Crystal record: Lu2BiSbO8 (C2)

Lu2BiSbO8 was built from LuBiO4 (C2/c) by replacing 50% of the Bi by Sb in an ordered pattern.

How was it computed?
We optimised the atoms and lattice with plane-wave HSE06 in our DFT code, keeping the symmetry. For comparison we relaxed it with r2SCAN (our DFT code) and the hybrid revPBE0+SOC (our DFT code).

Computing times, on virtual CPUs of a shared AMD EPYC server
Method | k-points | One run
HSE06 (our DFT code) | 4×4×4 | 88 s on 2 CPUs
r2SCAN (our DFT code) | 6×6×7 | 2.8 min on 1 CPU
r2SCAN+D3(BJ)-ATM (our DFT code) | 6×6×7 | 96 s on 1 CPU
revPBE0+SOC (our DFT code) | 3×3×3 | 5.4 min on 2 CPUs
One run is the wall time to compute the 12-atom cell from scratch, at fixed geometry with those k-points, plus any analysis of its bands, orbitals and charges, which differs between methods. Semilocal runs correct the energies, forces and stresses of HSE06 (our DFT code) and revPBE0+SOC (our DFT code) for a coarse k-mesh, and a single run's time leaves them out.

revPBE0 is a global hybrid on revPBE. revPBE0 typically makes a semiconductor's gap 0.6 eV too wide.

Where are the atoms?
Monoclinic, C2 (No. 5), with a = 7.006 Å, b = 10.923 Å, c = 5.092 Å, β = 130.5°
O 4c (0.330, 0.7849, 0.095), 4c (0.333, 0.2117, 0.576), 4c (0.261, 0.0335, 0.023), 4c (0.243, 0.4723, 0.493)
Lu 2b (0, 0.1377, 1/2), 2a (0, 0.8601, 0)
Sb 2b (0, 0.5975, 1/2)
Bi 2a (0, 0.3998, 0)

Lu has 8 O at 2.19 to 2.58 Å; Bi has 6 O at 1.99 to 2.28 Å; Sb has 6 O at 1.91 to 2.20 Å.

What does the calculation predict?
Property | Method and value
Band gap (eV) | HSE06 gives 2.81, r2SCAN gives 1.49, revPBE0+SOC gives 3.59
Formation energy (eV/atom) | HSE06 gives −2.178, r2SCAN gives −2.364
Volume per atom (Å³) | HSE06 gives 12.35, r2SCAN gives 12.35, revPBE0+SOC gives 12.54
Harmonic-mean electron mass (m_e) | r2SCAN gives 0.385
Harmonic-mean hole mass (m_e) | r2SCAN gives 3.32

In HSE06 the gap is indirect. Local-orbital PBEsol in the program CP2K disagrees on the band gap, giving 0.51 eV.

What is known of its stability?
At 0 K, HSE06 finds no imaginary vibration at the zone centre. Its HSE06 energy of mixing from LuBiO4 and LuSbO4 in the C2/c structure is +7 meV/atom.